CdZn3Cr4O12 (Im-3)

The starting structure is that of CaCu3Ti4O12 (Im-3), with Ti replaced by Cr, Cu replaced by Zn, and Ca replaced by Cd.

VASP relaxed the atoms and the lattice in PBE+U, with PBE PAW potentials (O, Cr_pv, Zn, Cd), a 520 eV cutoff, Gaussian smearing of 0.05 eV, U = 3.7 eV on Cr d and 4×4×4 k-points along the computed cell's own vectors. r2SCAN was run once at that geometry, with no U, from the same starting spins. Its potential for Cr has the 3p shell in the core. The spins are collinear and spin–orbit coupling is left out, so no moment has an orbital part. An atom's moment is the part within a sphere round it, so the atoms' moments needn't add up to the cell's. In a test, such moments on V to Ni lay typically 0.2 to 0.4 μB from measured ordered moments. In a test, a search of spin orders like the one below ended with antiparallel spins for three in four known antiferromagnets, and with parallel ones for seven in eight ferromagnets.

Computing times, on virtual CPUs of a shared Intel Xeon server
Method | k-points | Work | Runs | Total CPU time
PBE+U (VASP) | 4×4×4 | 1 cell of 20 atoms, relaxed | 5 | 8.8 h
r2SCAN (VASP) | 4×4×4 | 1 cell of 20 atoms, fixed geometry | 1 | 26 min
A total includes any relaxation, mostly from another method's geometry, and further runs for band edges, spin states, other properties or references, whose cells and meshes can differ.

In a metal, r2SCAN tends to overstate moments. The PBE+U formation energy is against the pure elements, each relaxed by the same method but with no U on Cr. It includes the fitted corrections of Wang et al. (2021) that the Materials Project uses: −0.687 eV for each O and −1.999 eV for each Cr. In a test on known compounds, such values lay typically 0.05 eV per atom from measured enthalpies, and over 0.18 in one case of ten. It doesn't show whether the crystal is stable against other compounds.

Net spin moment of the 20-atom cell: PBE+U gives 8.00 μB, r2SCAN gives 8.00 μB
Formation energy: PBE+U gives −1.776 eV/atom
Volume: PBE+U gives 10.22 Å³ per atom

In PBE+U the state given has parallel spins, and no gap or one of under 0.1 eV. Its spins started with sizes of 4 μB on Cr. The crystal was first relaxed from a start with parallel spins, and two other patterns of signs were then tried at that geometry. The first state is the one given. The nearest other had antiparallel spins that cancel, and lay 50 meV per atom of Cr above it. An order that wasn't tried may lie lower. The relaxation kept the symmetry of the atoms and their starting spins. Any distortions of under 0.02 Å were then averaged out.

The crystal is cubic, Im-3 (No. 204), with a = 7.421 Å. These and the sites are of the conventional cell, and the computed one has 20 atoms.

Element | Site | Position | Spin moment in PBE+U (μB) | Spin moment in r2SCAN (μB)
O | 24g | 0, 0.3008, 0.1862 | −0.11 | −0.09
Cr | 8c | 1/4, 1/4, 1/4 | 2.34 | 2.26
Zn | 6b | 0, 0, 1/2 | 0.00 | 0.00
Cd | 2a | 0, 0, 0 | 0.00 | 0.00